Pb7Se6Te (R3m)

This crystal was modelled from Cd7Se6Te (R3m; itself made from CdSe by substitution) by replacing Cd by Pb.

VASP relaxed the cell in r2SCAN, with PBE PAW potentials (Se, Te, Pb_d), a 450 eV cutoff, Gaussian smearing of 0.02 eV. That geometry also served for the hybrid HSE06 (VASP). A copy was also relaxed with PBEsol (VASP).

Computing times, on virtual CPUs of a shared AMD EPYC server
Method | k-points | One run
r2SCAN (VASP) | 6×6×6 | 12 min on 16 CPUs
PBEsol (VASP) | 6×6×6 | 3.8 min on 8 CPUs
SCAN+rVV10 (VASP) | 6×6×6 | 15 min on 16 CPUs
HSE06 (VASP) | 3×3×3 | 14 min on 16 CPUs
One run is the wall time to compute the 14-atom cell from scratch, at fixed geometry with those k-points, plus any analysis of its bands, orbitals and charges, which differs between methods.

The cell's proportions changed by 40% as it relaxed. A machine-learned potential finds that this structure, once disturbed, distorts and gains at least 144 meV per atom. Spin-orbit coupling is left out of the properties listed below, though the crystal holds Pb and Te.

Band gap (eV): r2SCAN gives 0.86, HSE06 gives 1.13, PBEsol gives 0.41
Formation energy (eV/atom): r2SCAN gives −0.464, PBEsol gives −0.291
Volume per atom (Å³): r2SCAN gives 39.14, PBEsol gives 37.43
Harmonic-mean electron mass (m_e): r2SCAN gives 0.433, PBEsol gives 0.371
Harmonic-mean hole mass (m_e): r2SCAN gives 0.71, PBEsol gives 0.56

In r2SCAN the gap is indirect; the valence edge is mainly Se p.

At 0 K, the machine-learned potential MACE-MPA-0 finds a vibration that is very soft or unstable.

data_Pb7Se6Te
_symmetry_space_group_name_H-M 'R3m'
_symmetry_Int_Tables_number 160
_cell_length_a 4.217
_cell_length_b 4.217
_cell_length_c 106.712
_cell_angle_alpha 90
_cell_angle_beta 90
_cell_angle_gamma 120
loop_
_atom_site_label
_atom_site_fract_x
_atom_site_fract_y
_atom_site_fract_z
Se1 0 0 0.6781
Se2 0 0 0.1099
Se3 0 0 0.8235
Se4 0 0 0.5371
Se5 0 0 0.2508
Se6 0 0 0.9644
Pb1 0 0 0.9975
Pb2 0 0 0.7114
Pb3 0 0 0.4293
Pb4 0 0 0.1429
Pb5 0 0 0.8566
Pb6 0 0 0.5702
Pb7 0 0 0.2838
Te1 0 0 0.3944